Relaxed structures: Cs2LiYCl6

A uniaxial stress strained Cs2LiYCl6 along [110]. Positive strain is tensile. The atoms and the rest of the lattice relaxed, so that the only stress is the imposed one.

Cs2LiYCl6 (Fm-3m), -1% uniaxial strain along [110], relaxed in r2SCAN (our DFT code):
{"group": "Immm", "cell": {"a": 7.346, "b": 7.427, "c": 10.539}, "sites": [["Cl", "4i", 0, 0, 0.25], ["Cl", "8n", 0.2477, 0.2485, 0.5], ["Cs", "4j", 0, 0.5, 0.2493], ["Li", "2c", 0, 0, 0.5], ["Y", "2a", 0, 0, 0]]}

Cs2LiYCl6 (Fm-3m), -1% uniaxial strain along [110], relaxed in PBEsol (our DFT code):
{"group": "Immm", "cell": {"a": 7.252, "b": 7.338, "c": 10.398}, "sites": [["Cl", "4i", 0, 0, 0.251], ["Cl", "8n", 0.2469, 0.2478, 0.5], ["Cs", "4j", 0, 0.5, 0.2492], ["Li", "2c", 0, 0, 0.5], ["Y", "2a", 0, 0, 0]]}

Cs2LiYCl6 (Fm-3m), -1% uniaxial strain along [110], relaxed in optB88-vdW (CP2K):
{"group": "Immm", "cell": {"a": 7.316, "b": 7.401, "c": 10.493}, "sites": [["Cl", "4i", 0, 0, 0.2509], ["Cl", "8n", 0.247, 0.2479, 0.5], ["Cs", "4j", 0, 0.5, 0.2493], ["Li", "2c", 0, 0, 0.5], ["Y", "2a", 0, 0, 0]]}

Cs2LiYCl6 (Fm-3m), +1% uniaxial strain along [110], relaxed in r2SCAN (our DFT code):
{"group": "Immm", "cell": {"a": 7.414, "b": 7.494, "c": 10.447}, "sites": [["Cl", "4i", 0, 0, 0.2521], ["Cl", "8n", 0.2494, 0.2503, 0.5], ["Cs", "4j", 0, 0.5, 0.2493], ["Li", "2c", 0, 0, 0.5], ["Y", "2a", 0, 0, 0]]}

Cs2LiYCl6 (Fm-3m), +1% uniaxial strain along [110], relaxed in PBEsol (our DFT code):
{"group": "Immm", "cell": {"a": 7.315, "b": 7.398, "c": 10.32}, "sites": [["Cl", "4i", 0, 0, 0.2528], ["Cl", "8n", 0.2484, 0.2494, 0.5], ["Cs", "4j", 0, 0.5, 0.2493], ["Li", "2c", 0, 0, 0.5], ["Y", "2a", 0, 0, 0]]}

Cs2LiYCl6 (Fm-3m), +1% uniaxial strain along [110], relaxed in optB88-vdW (CP2K):
{"group": "Immm", "cell": {"a": 7.382, "b": 7.464, "c": 10.411}, "sites": [["Cl", "4i", 0, 0, 0.2526], ["Cl", "8n", 0.2486, 0.2495, 0.5], ["Cs", "4j", 0, 0.5, 0.2493], ["Li", "2c", 0, 0, 0.5], ["Y", "2a", 0, 0, 0]]}

Cs2LiYCl6 (Fm-3m), +2% uniaxial strain along [110], relaxed in r2SCAN (our DFT code):
{"group": "Immm", "cell": {"a": 7.409, "b": 7.568, "c": 10.401}, "sites": [["Cl", "4i", 0, 0, 0.2532], ["Cl", "8n", 0.2498, 0.2518, 0.5], ["Cs", "4j", 0, 0.5, 0.2486], ["Li", "2c", 0, 0, 0.5], ["Y", "2a", 0, 0, 0]]}

Cs2LiYCl6 (Fm-3m), +2% uniaxial strain along [110], relaxed in PBEsol (our DFT code):
{"group": "Immm", "cell": {"a": 7.306, "b": 7.472, "c": 10.281}, "sites": [["Cl", "4i", 0, 0, 0.2537], ["Cl", "8n", 0.2487, 0.2508, 0.5], ["Cs", "4j", 0, 0.5, 0.2485], ["Li", "2c", 0, 0, 0.5], ["Y", "2a", 0, 0, 0]]}

Cs2LiYCl6 (Fm-3m), +2% uniaxial strain along [110], relaxed in optB88-vdW (CP2K):
{"group": "Immm", "cell": {"a": 7.375, "b": 7.538, "c": 10.37}, "sites": [["Cl", "4i", 0, 0, 0.2536], ["Cl", "8n", 0.2489, 0.2509, 0.5], ["Cs", "4j", 0, 0.5, 0.2486], ["Li", "2c", 0, 0, 0.5], ["Y", "2a", 0, 0, 0]]}

Cs2LiYCl6 (Fm-3m), +2% uniaxial strain along [110], other dimensions held, relaxed in r2SCAN (our DFT code):
{"group": "Immm", "cell": {"a": 7.42, "b": 7.568, "c": 10.493}, "sites": [["Cl", "4i", 0, 0, 0.2515], ["Cl", "8n", 0.2498, 0.2516, 0.5], ["Cs", "4j", 0, 0.5, 0.2487], ["Li", "2c", 0, 0, 0.5], ["Y", "2a", 0, 0, 0]]}

Cs2LiYCl6 (Fm-3m), +2% uniaxial strain along [110], other dimensions held, relaxed in PBEsol (our DFT code):
{"group": "Immm", "cell": {"a": 7.325, "b": 7.472, "c": 10.36}, "sites": [["Cl", "4i", 0, 0, 0.2523], ["Cl", "8n", 0.2489, 0.2507, 0.5], ["Cs", "4j", 0, 0.5, 0.2487], ["Li", "2c", 0, 0, 0.5], ["Y", "2a", 0, 0, 0]]}

Cs2LiYCl6 (Fm-3m), +2% uniaxial strain along [110], other dimensions held, relaxed in optB88-vdW (CP2K):
{"group": "Immm", "cell": {"a": 7.39, "b": 7.538, "c": 10.451}, "sites": [["Cl", "4i", 0, 0, 0.2522], ["Cl", "8n", 0.249, 0.2508, 0.5], ["Cs", "4j", 0, 0.5, 0.2487], ["Li", "2c", 0, 0, 0.5], ["Y", "2a", 0, 0, 0]]}
